Crystal record: NaBe3FeF9 (P-6c2)

The starting structure is that of KBe3ZnF9 (P-6c2), with Zn replaced by Fe, and K replaced by Na.

VASP relaxed the atoms and the lattice in PBE+U, with PBE PAW potentials (Be, F, Na_pv, Fe_pv), a 520 eV cutoff, Gaussian smearing of 0.05 eV, U = 5.3 eV on Fe d and 4×4×2 k-points along the computed cell's own vectors. r2SCAN was run once at that geometry, with no U, from the same starting spins. The spins are collinear and spin–orbit coupling is left out, so no moment has an orbital part. An atom's moment is the part within a sphere round it, so the atoms' moments needn't add up to the cell's. In a test, such moments on V to Ni lay typically 0.2 to 0.4 μB from measured ordered moments. In a test, a search of spin orders like the one below ended with antiparallel spins for three in four known antiferromagnets, and with parallel ones for seven in eight ferromagnets.

Computing times, on virtual CPUs of a shared Intel Xeon server
Method | k-points | Work | Runs | Total CPU time
PBE+U (VASP) | 4×4×2 | 1 cell of 28 atoms, relaxed | 3 | 68 min
r2SCAN (VASP) | 4×4×2 | 1 cell of 28 atoms, fixed geometry | 1 | 46 min
A total includes any relaxation, mostly from another method's geometry, and further runs for band edges, spin states, other properties or references, whose cells and meshes can differ.

The PBE+U formation energy is against the pure elements, each relaxed by the same method but with no U on Fe. It includes the fitted corrections of Wang et al. (2021) that the Materials Project uses: −0.462 eV for each F and −2.256 eV for each Fe. In a test on known compounds, such values lay typically 0.05 eV per atom from measured enthalpies, and over 0.18 in one case of ten. It doesn't show whether the crystal is stable against other compounds.

The crystal is hexagonal (P-6c2). Its 28-atom cell in fractional coordinates:
a, b, c = 6.503, 6.503, 9.654 Å; α, β, γ = 90°, 90°, 120°
Be 0.2381 0.9664 0.25
Be 0.2381 0.2717 0.75
Be 0.7283 0.9664 0.75
Be 0.0336 0.7619 0.75
Be 0.0336 0.2717 0.25
Be 0.7283 0.7619 0.25
F 0.0434 0.6373 0.6152
F 0.5939 0.9566 0.6152
F 0.3627 0.4061 0.6152
F 0.3627 0.9566 0.3848
F 0.2385 0.2092 0.25
F 0.9707 0.7615 0.25
F 0.7908 0.0293 0.25
F 0.7908 0.7615 0.75
F 0.9707 0.2092 0.75
F 0.2385 0.0293 0.75
F 0.3627 0.9566 0.1152
F 0.5939 0.6373 0.3848
F 0.0434 0.4061 0.3848
F 0.0434 0.4061 0.1152
F 0.5939 0.6373 0.1152
F 0.0434 0.6373 0.8848
F 0.5939 0.9566 0.8848
F 0.3627 0.4061 0.8848
Na 0.6667 0.3333 0
Na 0.6667 0.3333 0.5
Fe 0.3333 0.6667 0
Fe 0.3333 0.6667 0.5

Spin moments in μB, in the same order of atoms:
PBE+U: 0.00 0.00 0.00 0.00 0.00 0.00 0.02 0.02 0.02 0.02 0.00 0.00 0.00 0.00 0.00 0.00 0.02 0.02 0.02 0.02 0.02 0.02 0.02 0.02 0.00 0.00 3.80 3.80
r2SCAN: 0.00 0.00 0.00 0.00 0.00 0.00 0.03 0.03 0.03 0.03 0.00 0.00 0.00 0.00 0.00 0.00 0.03 0.03 0.03 0.03 0.03 0.03 0.03 0.03 0.00 0.00 3.73 3.73

Net spin moment of the 28-atom cell: PBE+U gives 8.00 μB, r2SCAN gives 8.00 μB
Formation energy: PBE+U gives −3.287 eV/atom
Volume: PBE+U gives 12.63 Å³ per atom

In PBE+U the state given has parallel spins, and a gap at the computed k-points. Its spins started with sizes of 5 μB on Fe. The crystal was first relaxed from a start with parallel spins, and one other pattern of signs was then tried at that geometry. The first state is the one given. The other had antiparallel spins that cancel, and lay within 1 meV per atom of Fe of it, above or below. So small a difference leaves the true order open. The relaxation kept the symmetry of the atoms and their starting spins. Any distortions of under 0.02 Å were then averaged out.